Relaxed structures: Ti4IrAu

In Ti4IrAu, one Ir atom in 4 was replaced by Cu or Pt. All runs used one cell of 24 atoms, in which the atoms and the lattice relaxed.

Ti4IrAu (P4/mmm), relaxed in optPBE-vdW (VASP):
{"group": "P4/mmm", "cell": {"a": 3.064, "c": 10.531}, "sites": [["Au", "1d", 0.5, 0.5, 0.5], ["Ir", "1a", 0, 0, 0], ["Ti", "2g", 0, 0, 0.3219], ["Ti", "2h", 0.5, 0.5, 0.1535]]}

Ti4IrAu (P4/mmm), relaxed in r2SCAN+rVV10 (our DFT code):
{"group": "P4/mmm", "cell": {"a": 3.029, "c": 10.466}, "sites": [["Au", "1d", 0.5, 0.5, 0.5], ["Ir", "1a", 0, 0, 0], ["Ti", "2g", 0, 0, 0.3232], ["Ti", "2h", 0.5, 0.5, 0.1535]]}

Ti4IrAu (P4/mmm), relaxed in HSE06 (our DFT code):
{"group": "P4/mmm", "cell": {"a": 3.008, "c": 10.649}, "sites": [["Au", "1d", 0.5, 0.5, 0.5], ["Ir", "1a", 0, 0, 0], ["Ti", "2g", 0, 0, 0.3211], ["Ti", "2h", 0.5, 0.5, 0.1528]]}

Ti4IrAu (P4/mmm), relaxed in HSEsol (our DFT code):
{"group": "P4/mmm", "cell": {"a": 2.989, "c": 10.519}, "sites": [["Au", "1d", 0.5, 0.5, 0.5], ["Ir", "1a", 0, 0, 0], ["Ti", "2g", 0, 0, 0.3217], ["Ti", "2h", 0.5, 0.5, 0.1533]]}

Cu substituting for Ir in Ti4IrAu (P4/mmm), 1 in 4, relaxed in r2SCAN (our DFT code):
{"group": "I4/mmm", "cell": {"a": 6.052, "c": 21.154}, "sites": [["Au", "8f", 0.25, 0.25, 0.25], ["Cu", "2a", 0, 0, 0], ["Ir", "2b", 0, 0, 0.5], ["Ir", "4c", 0, 0.5, 0], ["Ti", "4e", 0, 0, 0.1623], ["Ti", "4e", 0, 0, 0.3396], ["Ti", "8g", 0, 0.5, 0.1612], ["Ti", "16m", 0.2488, 0.2488, 0.076]]}

Cu substituting for Ir in Ti4IrAu (P4/mmm), 1 in 4, relaxed in PBEsol (our DFT code):
{"group": "I4/mmm", "cell": {"a": 6.019, "c": 20.891}, "sites": [["Au", "8f", 0.25, 0.25, 0.25], ["Cu", "2a", 0, 0, 0], ["Ir", "2b", 0, 0, 0.5], ["Ir", "4c", 0, 0.5, 0], ["Ti", "4e", 0, 0, 0.1624], ["Ti", "4e", 0, 0, 0.3397], ["Ti", "8g", 0, 0.5, 0.1611], ["Ti", "16m", 0.2486, 0.2486, 0.0762]]}

Cu substituting for Ir in Ti4IrAu (P4/mmm), 1 in 4, relaxed in optPBE-vdW (VASP):
{"group": "I4/mmm", "cell": {"a": 6.102, "c": 21.229}, "sites": [["Au", "8f", 0.25, 0.25, 0.25], ["Cu", "2a", 0, 0, 0], ["Ir", "2b", 0, 0, 0.5], ["Ir", "4c", 0, 0.5, 0], ["Ti", "4e", 0, 0, 0.1618], ["Ti", "4e", 0, 0, 0.3401], ["Ti", "8g", 0, 0.5, 0.1606], ["Ti", "16m", 0.2488, 0.2488, 0.0762]]}

Cu substituting for Ir in Ti4IrAu (P4/mmm), 1 in 4, relaxed in r2SCAN+rVV10 (our DFT code):
{"group": "I4/mmm", "cell": {"a": 6.034, "c": 21.079}, "sites": [["Au", "8f", 0.25, 0.25, 0.25], ["Cu", "2a", 0, 0, 0], ["Ir", "2b", 0, 0, 0.5], ["Ir", "4c", 0, 0.5, 0], ["Ti", "4e", 0, 0, 0.1625], ["Ti", "4e", 0, 0, 0.3396], ["Ti", "8g", 0, 0.5, 0.1613], ["Ti", "16m", 0.2486, 0.2486, 0.0761]]}

Cu substituting for Ir in Ti4IrAu (P4/mmm), 1 in 4, relaxed in HSE06 (our DFT code):
{"group": "I4/mmm", "cell": {"a": 6.004, "c": 21.373}, "sites": [["Au", "8f", 0.25, 0.25, 0.25], ["Cu", "2a", 0, 0, 0], ["Ir", "2b", 0, 0, 0.5], ["Ir", "4c", 0, 0.5, 0], ["Ti", "4e", 0, 0, 0.1615], ["Ti", "4e", 0, 0, 0.3404], ["Ti", "8g", 0, 0.5, 0.1604], ["Ti", "16m", 0.2492, 0.2492, 0.0761]]}

Cu substituting for Ir in Ti4IrAu (P4/mmm), 1 in 4, relaxed in HSEsol (our DFT code):
{"group": "I4/mmm", "cell": {"a": 5.961, "c": 21.14}, "sites": [["Au", "8f", 0.25, 0.25, 0.25], ["Cu", "2a", 0, 0, 0], ["Ir", "2b", 0, 0, 0.5], ["Ir", "4c", 0, 0.5, 0], ["Ti", "4e", 0, 0, 0.1618], ["Ti", "4e", 0, 0, 0.3403], ["Ti", "8g", 0, 0.5, 0.1606], ["Ti", "16m", 0.2489, 0.2489, 0.0763]]}

Pt substituting for Ir in Ti4IrAu (P4/mmm), 1 in 4, relaxed in r2SCAN (our DFT code):
{"group": "I4/mmm", "cell": {"a": 6.107, "c": 20.887}, "sites": [["Au", "8f", 0.25, 0.25, 0.25], ["Ir", "2b", 0, 0, 0.5], ["Ir", "4c", 0, 0.5, 0], ["Pt", "2a", 0, 0, 0], ["Ti", "4e", 0, 0, 0.162], ["Ti", "4e", 0, 0, 0.3381], ["Ti", "8g", 0, 0.5, 0.1618], ["Ti", "16m", 0.2485, 0.2485, 0.4229]]}

Pt substituting for Ir in Ti4IrAu (P4/mmm), 1 in 4, relaxed in PBEsol (our DFT code):
{"group": "I4/mmm", "cell": {"a": 6.085, "c": 20.55}, "sites": [["Au", "8f", 0.25, 0.25, 0.25], ["Ir", "2b", 0, 0, 0.5], ["Ir", "4c", 0, 0.5, 0], ["Pt", "2a", 0, 0, 0], ["Ti", "4e", 0, 0, 0.1619], ["Ti", "4e", 0, 0, 0.3381], ["Ti", "8g", 0, 0.5, 0.1618], ["Ti", "16m", 0.2485, 0.2485, 0.4225]]}

Pt substituting for Ir in Ti4IrAu (P4/mmm), 1 in 4, relaxed in optPBE-vdW (VASP):
{"group": "I4/mmm", "cell": {"a": 6.165, "c": 20.914}, "sites": [["Au", "8f", 0.25, 0.25, 0.25], ["Ir", "2b", 0, 0, 0.5], ["Ir", "4c", 0, 0.5, 0], ["Pt", "2a", 0, 0, 0], ["Ti", "4e", 0, 0, 0.1614], ["Ti", "4e", 0, 0, 0.3386], ["Ti", "8g", 0, 0.5, 0.1612], ["Ti", "16m", 0.2486, 0.2486, 0.4228]]}

Pt substituting for Ir in Ti4IrAu (P4/mmm), 1 in 4, relaxed in r2SCAN+rVV10 (our DFT code):
{"group": "I4/mmm", "cell": {"a": 6.086, "c": 20.822}, "sites": [["Au", "8f", 0.25, 0.25, 0.25], ["Ir", "2b", 0, 0, 0.5], ["Ir", "4c", 0, 0.5, 0], ["Pt", "2a", 0, 0, 0], ["Ti", "4e", 0, 0, 0.1622], ["Ti", "4e", 0, 0, 0.338], ["Ti", "8g", 0, 0.5, 0.1619], ["Ti", "16m", 0.2485, 0.2485, 0.4227]]}

Pt substituting for Ir in Ti4IrAu (P4/mmm), 1 in 4, relaxed in HSE06 (our DFT code):
{"group": "I4/mmm", "cell": {"a": 6.033, "c": 21.246}, "sites": [["Au", "8f", 0.25, 0.25, 0.25], ["Ir", "2b", 0, 0, 0.5], ["Ir", "4c", 0, 0.5, 0], ["Pt", "2a", 0, 0, 0], ["Ti", "4e", 0, 0, 0.1616], ["Ti", "4e", 0, 0, 0.3387], ["Ti", "8g", 0, 0.5, 0.1612], ["Ti", "16m", 0.2481, 0.2481, 0.4227]]}

Pt substituting for Ir in Ti4IrAu (P4/mmm), 1 in 4, relaxed in HSEsol (our DFT code):
{"group": "I4/mmm", "cell": {"a": 5.994, "c": 21.0}, "sites": [["Au", "8f", 0.25, 0.25, 0.25], ["Ir", "2b", 0, 0, 0.5], ["Ir", "4c", 0, 0.5, 0], ["Pt", "2a", 0, 0, 0], ["Ti", "4e", 0, 0, 0.1617], ["Ti", "4e", 0, 0, 0.3385], ["Ti", "8g", 0, 0.5, 0.1614], ["Ti", "16m", 0.2482, 0.2482, 0.4224]]}
